Relaxed structures: TiVO3

The amount of Pb in TiVO3 was varied, by putting it in place of one V atom in cells of 40 and 20 atoms. In each cell the atoms and the lattice relaxed.

Pb substituting for V in TiVO3 (R3c), 12.5% Pb, spin-polarized, not the ground state, relaxed in r2SCAN (VASP):
{"group": "R3", "cell": {"a": 10.321, "c": 13.951}, "sites": [["O", "9b", 0.0121, 0.1646, 0.0839], ["O", "9b", 0.0151, 0.8431, 0.5796], ["O", "9b", 0.0208, 0.6731, 0.0839], ["O", "9b", 0.0234, 0.347, 0.5836], ["O", "9b", 0.1166, 0.4434, 0.0847], ["O", "9b", 0.1516, 0.004, 0.748], ["O", "9b", 0.1621, 0.6746, 0.5837], ["O", "9b", 0.1716, 0.1494, 0.2493], ["Pb", "3a", 0, 0, 0.3864], ["Ti", "3a", 0, 0, 0.1527], ["Ti", "3a", 0, 0, 0.6424], ["Ti", "9b", 0.0078, 0.5009, 0.6474], ["Ti", "9b", 0.1736, 0.8257, 0.4812], ["V", "3a", 0, 0, 0.8462], ["V", "9b", 0.0107, 0.5037, 0.8505], ["V", "9b", 0.164, 0.8306, 0.6817]]}

Pb substituting for V in TiVO3 (R3c), 12.5% Pb, spin-polarized, not the ground state, relaxed in PBEsol (VASP) (doubtful):
{"group": "R3", "cell": {"a": 10.118, "c": 13.958}, "sites": [["O", "9b", 0.0025, 0.1621, 0.0847], ["O", "9b", 0.0095, 0.8332, 0.5782], ["O", "9b", 0.0101, 0.1575, 0.7455], ["O", "9b", 0.018, 0.6774, 0.0844], ["O", "9b", 0.0188, 0.3381, 0.5838], ["O", "9b", 0.1165, 0.4405, 0.0851], ["O", "9b", 0.1678, 0.1603, 0.9173], ["O", "9b", 0.1724, 0.1567, 0.2497], ["Pb", "3a", 0, 0, 0.3906], ["Ti", "3a", 0, 0, 0.1589], ["Ti", "3a", 0, 0, 0.6461], ["Ti", "9b", 0.0105, 0.5024, 0.6509], ["Ti", "9b", 0.1765, 0.8211, 0.4842], ["V", "3a", 0, 0, 0.8378], ["V", "9b", 0.013, 0.5029, 0.8489], ["V", "9b", 0.1616, 0.8254, 0.676]]}

Pb substituting for V in TiVO3 (R3c), 25% Pb, spin-polarized, not the ground state, relaxed in r2SCAN (VASP):
20
Lattice="5.223 0 0 -2.6115 4.5232 0 2.6115 -1.5077 9.3132" pbc="T T T"
Ti 0 3.015 0.221
O 1.93 0.035 1.131
O 4.227 1.654 1.131
O 1.677 2.834 1.131
V 5.223 0 2.049
Ti 2.611 1.508 2.519
O 3.861 0.532 3.504
O 1.141 0.913 3.504
O 2.832 3.078 3.504
Pb 0 3.015 3.955
Ti 5.223 0 5.087
O 1.675 -0.162 5.935
O 4.526 1.531 5.935
O 1.634 3.154 5.935
V 2.611 1.508 6.782
Ti 0 3.015 7.278
O 3.317 0.053 8.157
O 0.999 1.625 8.157
O 3.519 2.846 8.157
V 5.223 0 9.062

Pb substituting for V in TiVO3 (R3c), 25% Pb, spin-polarized, not the ground state, relaxed in PBEsol (VASP) (doubtful):
20
Lattice="5.1315 0 0 -2.5658 4.444 0 2.5658 -1.4813 9.3317" pbc="T T T"
Ti 0 2.963 0.13
O 1.806 0.062 1.126
O 4.175 1.533 1.126
O 1.716 2.849 1.126
V 5.132 0 2.097
Ti 2.566 1.481 2.438
O 3.817 0.535 3.498
O 1.121 0.871 3.498
O 2.76 3.038 3.498
Pb 0 2.963 3.969
Ti 5.132 0 5.099
O 1.685 -0.091 5.966
O 4.368 1.505 5.966
O 1.644 3.03 5.966
V 2.566 1.481 6.901
Ti 0 2.963 7.245
O 3.352 0.056 8.179
O 0.938 1.513 8.179
O 3.407 2.875 8.179
V 5.132 0 9.133
